Relaxed structures: Y2ZrN3

One point defect at a time was put into Y2ZrN3: Zr vacancy; O interstitial. The perfect cell has 30 atoms. Its lattice was held, and the atoms relaxed.

Y2ZrN3 (I4/mmm), relaxed in r2SCAN+D3(BJ)-ATM:
{"group": "I4/mmm", "cell": {"a": 3.377, "c": 14.269}, "sites": [["N", "2b", 0, 0, 0.5], ["N", "4e", 0, 0, 0.1593], ["Y", "4e", 0, 0, 0.3351], ["Zr", "2a", 0, 0, 0]]}

A neutral Zr vacancy in Y2ZrN3 (I4/mmm), 30-atom cell, relaxed in r2SCAN:
{"group": "I4/m", "cell": {"a": 7.568, "c": 14.301}, "sites": [["N", "2b", 0, 0, 0.5], ["N", "4e", 0, 0, 0.1793], ["N", "8h", 0.1045, 0.6679, 0], ["N", "16i", 0.1038, 0.6977, 0.3429], ["Y", "4e", 0, 0, 0.3373], ["Y", "16i", 0.0973, 0.7066, 0.1627], ["Zr", "8h", 0.1, 0.6931, 0.5]]}

A neutral Zr vacancy in Y2ZrN3 (I4/mmm), 30-atom cell, relaxed in PBEsol:
{"group": "I4/m", "cell": {"a": 7.507, "c": 14.189}, "sites": [["N", "2b", 0, 0, 0.5], ["N", "4e", 0, 0, 0.1791], ["N", "8h", 0.1051, 0.6694, 0], ["N", "16i", 0.1035, 0.6977, 0.3426], ["Y", "4e", 0, 0, 0.3372], ["Y", "16i", 0.0974, 0.706, 0.1629], ["Zr", "8h", 0.1016, 0.6941, 0.5]]}

A neutral Zr vacancy in Y2ZrN3 (I4/mmm), 30-atom cell, relaxed in r2SCAN+D3(BJ)-ATM:
{"group": "I4/m", "cell": {"a": 7.55, "c": 14.269}, "sites": [["N", "2b", 0, 0, 0.5], ["N", "4e", 0, 0, 0.1791], ["N", "8h", 0.1048, 0.6683, 0], ["N", "16i", 0.1037, 0.6977, 0.3428], ["Y", "4e", 0, 0, 0.3373], ["Y", "16i", 0.0973, 0.7065, 0.1628], ["Zr", "8h", 0.1006, 0.6933, 0.5]]}

A neutral O interstitial in Y2ZrN3 (I4/mmm), 30-atom cell, relaxed in r2SCAN:
{"group": "I-4", "cell": {"a": 7.568, "c": 14.301}, "sites": [["N", "2d", 0, 0.5, 0.75], ["N", "4f", 0, 0.5, 0.0923], ["N", "8g", 0.0964, 0.2005, 0.2505], ["N", "8g", 0.103, 0.2006, 0.9119], ["N", "8g", 0.1129, 0.2226, 0.6058], ["O", "2b", 0, 0, 0.5], ["Y", "4f", 0, 0.5, 0.5869], ["Y", "8g", 0.0991, 0.1993, 0.4134], ["Y", "8g", 0.0991, 0.1983, 0.0857], ["Zr", "2c", 0, 0.5, 0.25], ["Zr", "8g", 0.1039, 0.2023, 0.7491]]}

A neutral O interstitial in Y2ZrN3 (I4/mmm), 30-atom cell, relaxed in PBEsol:
{"group": "I-4", "cell": {"a": 7.507, "c": 14.189}, "sites": [["N", "2d", 0, 0.5, 0.75], ["N", "4f", 0, 0.5, 0.0923], ["N", "8g", 0.0969, 0.2006, 0.2503], ["N", "8g", 0.1023, 0.2004, 0.9116], ["N", "8g", 0.1123, 0.2218, 0.6047], ["O", "2b", 0, 0, 0.5], ["Y", "4f", 0, 0.5, 0.5866], ["Y", "8g", 0.0995, 0.1985, 0.0855], ["Y", "8g", 0.0996, 0.1999, 0.4135], ["Zr", "2c", 0, 0.5, 0.25], ["Zr", "8g", 0.103, 0.2019, 0.7494]]}

A neutral O interstitial in Y2ZrN3 (I4/mmm), 30-atom cell, relaxed in r2SCAN+D3(BJ)-ATM:
{"group": "I-4", "cell": {"a": 7.55, "c": 14.269}, "sites": [["N", "2d", 0, 0.5, 0.75], ["N", "4f", 0, 0.5, 0.0922], ["N", "8g", 0.0965, 0.2005, 0.2505], ["N", "8g", 0.1029, 0.2006, 0.9119], ["N", "8g", 0.1128, 0.2225, 0.6056], ["O", "2b", 0, 0, 0.5], ["Y", "4f", 0, 0.5, 0.5867], ["Y", "8g", 0.0991, 0.1984, 0.0856], ["Y", "8g", 0.0992, 0.1994, 0.4135], ["Zr", "2c", 0, 0.5, 0.25], ["Zr", "8g", 0.1036, 0.2023, 0.7492]]}
